Relaxed structures: GeTe

Biaxial strain was applied to GeTe in the (0001) plane. Positive strain is tensile. The atoms and the rest of the lattice relaxed, so that the only stress is the imposed one.

GeTe (R3m), relaxed in PBE (CP2K):
{"group": "R3m", "cell": {"a": 4.238, "c": 10.968}, "sites": [["Ge", "3a", 0, 0, 0.9947], ["Te", "3a", 0, 0, 0.5263]]}

GeTe (R3m), -2% biaxial strain in the (0001) plane, relaxed in r2SCAN (VASP):
{"group": "R3m", "cell": {"a": 4.103, "c": 11.321}, "sites": [["Ge", "3a", 0, 0, 0.008], ["Te", "3a", 0, 0, 0.471]]}

GeTe (R3m), -2% biaxial strain in the (0001) plane, relaxed in PW91 (GPAW):
{"group": "R3m", "cell": {"a": 4.135, "c": 11.123}, "sites": [["Ge", "3a", 0, 0, 0.9945], ["Te", "3a", 0, 0, 0.5265]]}

GeTe (R3m), -2% biaxial strain in the (0001) plane, relaxed in PBE (CP2K):
{"group": "R3m", "cell": {"a": 4.154, "c": 11.217}, "sites": [["Ge", "3a", 0, 0, 0.9943], ["Te", "3a", 0, 0, 0.5267]]}

GeTe (R3m), -1% biaxial strain in the (0001) plane, relaxed in r2SCAN (VASP):
{"group": "R3m", "cell": {"a": 4.145, "c": 11.166}, "sites": [["Ge", "3a", 0, 0, 0.0077], ["Te", "3a", 0, 0, 0.4713]]}

GeTe (R3m), -1% biaxial strain in the (0001) plane, relaxed in PW91 (GPAW):
{"group": "R3m", "cell": {"a": 4.178, "c": 11.0}, "sites": [["Ge", "3a", 0, 0, 0.0054], ["Te", "3a", 0, 0, 0.4736]]}

GeTe (R3m), -1% biaxial strain in the (0001) plane, relaxed in PBE (CP2K):
{"group": "R3m", "cell": {"a": 4.196, "c": 11.087}, "sites": [["Ge", "3a", 0, 0, 0.0055], ["Te", "3a", 0, 0, 0.4735]]}

GeTe (R3m), +1% biaxial strain in the (0001) plane, relaxed in PW91 (GPAW):
{"group": "R3m", "cell": {"a": 4.262, "c": 10.781}, "sites": [["Ge", "3a", 0, 0, 0.9949], ["Te", "3a", 0, 0, 0.5262]]}

GeTe (R3m), +1% biaxial strain in the (0001) plane, relaxed in PBE (CP2K):
{"group": "R3m", "cell": {"a": 4.281, "c": 10.859}, "sites": [["Ge", "3a", 0, 0, 0.9948], ["Te", "3a", 0, 0, 0.5262]]}

GeTe (R3m), +2% biaxial strain in the (0001) plane, relaxed in r2SCAN (VASP):
{"group": "R3m", "cell": {"a": 4.271, "c": 10.808}, "sites": [["Ge", "3a", 0, 0, 0.9927], ["Te", "3a", 0, 0, 0.5283]]}

GeTe (R3m), +2% biaxial strain in the (0001) plane, relaxed in PBEsol (Quantum ESPRESSO):
{"group": "R3m", "cell": {"a": 4.244, "c": 10.31}, "sites": [["Ge", "3a", 0, 0, 0.0017], ["Te", "3a", 0, 0, 0.4773]]}

GeTe (R3m), +2% biaxial strain in the (0001) plane, relaxed in PW91 (GPAW):
{"group": "R3m", "cell": {"a": 4.304, "c": 10.681}, "sites": [["Ge", "3a", 0, 0, 0.0051], ["Te", "3a", 0, 0, 0.4739]]}

GeTe (R3m), +2% biaxial strain in the (0001) plane, relaxed in PBE (CP2K):
{"group": "R3m", "cell": {"a": 4.323, "c": 10.755}, "sites": [["Ge", "3a", 0, 0, 0.9949], ["Te", "3a", 0, 0, 0.5261]]}

GeTe (R3m), +2% biaxial strain in the (0001) plane, other dimensions held, relaxed in r2SCAN (VASP):
{"group": "R3m", "cell": {"a": 4.271, "c": 11.035}, "sites": [["Ge", "3a", 0, 0, 0.9912], ["Te", "3a", 0, 0, 0.5298]]}

GeTe (R3m), +2% biaxial strain in the (0001) plane, other dimensions held, relaxed in PW91 (GPAW):
{"group": "R3m", "cell": {"a": 4.304, "c": 10.889}, "sites": [["Ge", "3a", 0, 0, 0.0066], ["Te", "3a", 0, 0, 0.4724]]}

GeTe (R3m), +2% biaxial strain in the (0001) plane, other dimensions held, relaxed in PBE (CP2K):
{"group": "R3m", "cell": {"a": 4.323, "c": 10.966}, "sites": [["Ge", "3a", 0, 0, 0.9934], ["Te", "3a", 0, 0, 0.5276]]}
